Relaxed structures: CsPbTlBr6

Films of CsPbTlBr6 with (11-20) faces were cut to different thicknesses. Each has the bulk's composition, and bare surfaces. The in-plane lattice was held at the bulk's, and all atoms relaxed.

CsPbTlBr6 (P312), relaxed in PBEsol:
{"group": "P312", "cell": {"a": 7.526, "c": 7.764}, "sites": [["Br", "6l", 0.025, 0.385, 0.2893], ["Cs", "1a", 0, 0, 0], ["Pb", "1f", "2/3", "1/3", 0.5], ["Tl", "1d", "1/3", "2/3", 0.5]]}

CsPbTlBr6 (P312), relaxed in HSE06:
{"group": "P312", "cell": {"a": 7.625, "c": 7.949}, "sites": [["Br", "6l", 0.0276, 0.3864, 0.2956], ["Cs", "1a", 0, 0, 0], ["Pb", "1f", "2/3", "1/3", 0.5], ["Tl", "1d", "1/3", "2/3", 0.5]]}

The (11-20) surface of CsPbTlBr6 (P312), 3.8 Å film, relaxed in r2SCAN:
9
Lattice="7.918 0 0 0 13.1334 0 0 0 16.0849" pbc="T T F"
Br 4.785 0.415 6.164
Br 2.119 9.241 7.073
Br 2.011 3.512 7.175
Tl 3.959 2.059 8.042
Cs 0 6.545 8.042
Pb 3.959 11.029 8.042
Br 5.907 3.512 8.91
Br 5.799 9.241 9.011
Br 3.133 0.415 9.921

The (11-20) surface of CsPbTlBr6 (P312), 3.8 Å film, relaxed in PBEsol:
9
Lattice="7.7642 0 0 0 13.0355 0 0 0 16.0849" pbc="T T F"
Br 4.653 0.376 6.163
Br 2.047 9.19 7.062
Br 1.904 3.469 7.243
Tl 3.882 2.037 8.042
Cs 0 6.55 8.042
Pb 3.882 10.968 8.042
Br 5.86 3.469 8.842
Br 5.717 9.19 9.023
Br 3.111 0.376 9.922

The (11-20) surface of CsPbTlBr6 (P312), 3.8 Å film, relaxed in HSE06:
9
Lattice="7.9418 0 0 0 13.2093 0 0 0 16.0849" pbc="T T F"
Br 4.822 0.429 6.201
Br 2.061 3.538 7.137
Br 2.147 9.281 7.063
Tl 3.971 2.078 8.042
Cs 0 6.59 8.042
Pb 3.971 11.07 8.042
Br 5.881 3.538 8.948
Br 5.795 9.281 9.021
Br 3.12 0.429 9.884

The (11-20) surface of CsPbTlBr6 (P312), 7.5 Å film, relaxed in r2SCAN:
18
Lattice="7.918 0 0 0 13.1334 0 0 0 19.848" pbc="T T F"
Br 1.93 3.637 6.496
Br 1.558 13.006 7.589
Br 5.354 0.928 7.932
Br 1.592 9.015 7.891
Pb 3.546 10.896 7.982
Tl 3.105 2.16 8.234
Br 4.569 4.736 9.104
Cs 0.437 5.796 9.181
Br 5.906 8.925 9.219
Br 2.012 2.358 10.629
Br 3.349 11.303 10.743
Cs 7.481 12.363 10.667
Tl 4.813 8.727 11.614
Pb 4.372 4.329 11.866
Br 2.564 7.495 11.916
Br 6.326 2.449 11.957
Br 6.36 6.439 12.259
Br 5.988 10.204 13.352

The (11-20) surface of CsPbTlBr6 (P312), 7.5 Å film, relaxed in PBEsol:
18
Lattice="7.7642 0 0 0 13.0355 0 0 0 19.848" pbc="T T F"
Br 1.971 3.617 6.521
Br 1.469 8.967 7.646
Br 1.425 12.959 7.743
Br 5.225 0.75 8.025
Pb 3.403 10.84 8.009
Tl 3.061 2.145 8.311
Cs 0.497 5.863 9.041
Br 4.68 4.54 9.069
Br 5.799 8.981 9.162
Br 1.965 2.463 10.686
Br 3.085 11.058 10.779
Cs 7.267 12.381 10.807
Tl 4.703 8.662 11.537
Pb 4.361 4.322 11.839
Br 2.539 7.267 11.822
Br 6.339 6.441 12.105
Br 6.295 2.449 12.202
Br 5.794 10.135 13.327

The (11-20) surface of CsPbTlBr6 (P312), 7.5 Å film, relaxed in HSE06:
18
Lattice="7.9418 0 0 0 13.2093 0 0 0 19.848" pbc="T T F"
Br 2.155 3.768 6.502
Br 1.444 9.08 7.539
Br 1.45 13.129 7.51
Br 5.285 0.823 7.882
Pb 3.385 10.925 7.982
Tl 3.06 2.064 8.156
Cs 0.507 5.976 9.105
Br 4.954 4.631 9.157
Br 5.822 9.046 9.285
Br 2.12 2.441 10.563
Br 2.988 11.236 10.691
Cs 7.435 12.581 10.743
Tl 4.882 8.668 11.692
Pb 4.557 4.32 11.866
Br 2.656 7.428 11.966
Br 6.497 2.476 12.309
Br 6.492 6.524 12.338
Br 5.787 10.372 13.346

The (11-20) surface of CsPbTlBr6 (P312), 11.3 Å film, relaxed in r2SCAN:
27
Lattice="7.918 0 0 0 13.1334 0 0 0 23.6111" pbc="T T F"
Br 3.452 3.654 6.243
Br 1.354 9.098 7.073
Br 1.883 0.188 7.454
Cs 0.599 5.709 7.888
Pb 3.332 10.785 7.973
Tl 3.788 2.068 8.254
Br 5.495 0.169 8.812
Br 5.69 3.898 9.45
Br 5.398 8.967 9.565
Br 1.995 2.924 10.112
Br 2.294 10.907 10.618
Br 2.23 6.885 10.847
Cs 0 0.372 11.806
Pb 3.959 4.688 11.806
Tl 3.959 8.901 11.806
Br 5.688 6.885 12.764
Br 5.624 10.907 12.993
Br 5.923 2.924 13.499
Br 2.52 8.967 14.046
Br 2.228 3.898 14.161
Br 2.423 0.169 14.799
Tl 4.13 2.068 15.357
Pb 4.586 10.785 15.638
Cs 7.319 5.709 15.723
Br 6.035 0.188 16.157
Br 6.564 9.098 16.538
Br 4.466 3.654 17.368

The (11-20) surface of CsPbTlBr6 (P312), 11.3 Å film, relaxed in PBEsol:
27
Lattice="7.7642 0 0 0 13.0355 0 0 0 23.6111" pbc="T T F"
Br 3.496 3.678 6.316
Br 1.465 8.96 7.096
Br 1.904 0.218 7.497
Cs 0.706 5.638 7.901
Pb 3.362 10.713 8.025
Tl 3.8 2.052 8.297
Br 5.519 0.14 8.768
Br 5.674 3.816 9.542
Br 5.33 8.909 9.563
Br 1.988 2.906 10.134
Br 2.26 10.852 10.631
Br 2.154 6.859 10.875
Cs 0 0.401 11.806
Pb 3.882 4.662 11.806
Tl 3.882 8.848 11.806
Br 5.611 6.859 12.736
Br 5.505 10.852 12.98
Br 5.776 2.906 13.477
Br 2.434 8.909 14.048
Br 2.09 3.816 14.069
Br 2.245 0.14 14.843
Tl 3.964 2.052 15.314
Pb 4.402 10.713 15.586
Cs 7.058 5.638 15.71
Br 5.86 0.218 16.114
Br 6.299 8.96 16.515
Br 4.269 3.678 17.295

The (11-20) surface of CsPbTlBr6 (P312), 11.3 Å film, relaxed in HSE06:
27
Lattice="7.9418 0 0 0 13.2093 0 0 0 23.6111" pbc="T T F"
Br 3.388 3.651 6.193
Br 1.327 9.178 6.981
Br 1.872 0.182 7.389
Cs 0.58 5.792 7.897
Pb 3.261 10.868 7.951
Tl 3.76 2.094 8.193
Br 5.477 0.23 8.702
Br 5.638 3.964 9.379
Br 5.367 9.037 9.591
Br 2.016 2.882 10.089
Br 2.254 10.919 10.605
Br 2.26 6.886 10.872
Cs 0 0.323 11.806
Pb 3.971 4.681 11.806
Tl 3.971 8.93 11.806
Br 5.682 6.886 12.739
Br 5.688 10.919 13.007
Br 5.926 2.882 13.522
Br 2.575 9.037 14.02
Br 2.303 3.964 14.232
Br 2.465 0.23 14.909
Tl 4.182 2.094 15.418
Cs 7.362 5.792 15.714
Pb 4.681 10.868 15.66
Br 6.07 0.182 16.222
Br 6.615 9.178 16.631
Br 4.554 3.651 17.418

The (11-20) surface of CsPbTlBr6 (P312), 15.1 Å film, relaxed in r2SCAN:
36
Lattice="7.918 0 0 0 13.1334 0 0 0 27.3742" pbc="T T F"
Br 3.589 3.863 6.729
Br 1.393 9.253 7.497
Br 1.866 0.16 8.08
Br 5.671 0.247 8.274
Pb 3.453 10.831 8.374
Tl 3.851 2.103 8.556
Cs 0.175 6.279 9.101
Br 6.197 9.444 9.699
Br 6.003 3.431 10.15
Br 3.519 6.745 10.412
Br 2.27 3.024 10.531
Br 2.83 10.775 11.155
Cs 7.789 0.153 11.327
Tl 4.88 8.742 11.914
Pb 4.317 4.548 12.234
Br 6.638 6.648 12.601
Br 4.695 1.615 13.392
Br 6.229 10.639 13.379
Br 1.689 4.072 13.995
Br 3.223 8.181 13.982
Br 1.28 0.082 14.773
Pb 3.601 11.115 15.14
Tl 3.038 2.176 15.461
Cs 0.129 6.72 16.047
Br 5.088 4.208 16.219
Br 5.648 9.591 16.843
Br 4.399 0.178 16.962
Br 1.915 9.998 17.224
Br 1.721 2.877 17.675
Cs 7.743 12.846 18.273
Tl 4.067 8.67 18.819
Pb 4.465 4.264 19.001
Br 2.247 6.813 19.1
Br 6.052 6.726 19.294
Br 6.525 2.686 19.877
Br 4.329 10.43 20.645

The (11-20) surface of CsPbTlBr6 (P312), 15.1 Å film, relaxed in PBEsol:
36
Lattice="7.7642 0 0 0 13.0355 0 0 0 27.3742" pbc="T T F"
Br 3.62 3.75 6.713
Br 1.365 9.21 7.684
Br 1.818 0.188 8.278
Br 5.591 0.187 8.436
Tl 3.816 2.11 8.647
Pb 3.41 10.787 8.603
Cs 0.14 6.253 9.142
Br 6.074 9.353 9.73
Br 5.882 3.412 10.203
Br 2.172 3.127 10.535
Br 3.378 6.703 10.537
Cs 7.661 0.249 11.443
Br 2.784 10.693 11.387
Tl 4.802 8.642 11.969
Pb 4.177 4.487 12.322
Br 6.547 6.544 12.573
Br 4.509 1.55 13.251
Br 6.199 10.522 13.403
Br 1.565 4.005 13.971
Br 3.255 8.067 14.123
Br 1.217 0.026 14.801
Pb 3.587 11.005 15.053
Tl 2.962 2.124 15.405
Cs 0.103 6.767 15.931
Br 4.98 4.175 15.987
Br 4.386 0.186 16.837
Br 5.593 9.644 16.84
Br 1.882 9.93 17.171
Br 1.69 2.835 17.644
Cs 7.624 12.77 18.232
Tl 3.949 8.628 18.727
Pb 4.355 4.27 18.771
Br 2.173 6.705 18.938
Br 5.946 6.706 19.096
Br 6.399 2.692 19.69
Br 4.144 10.267 20.661
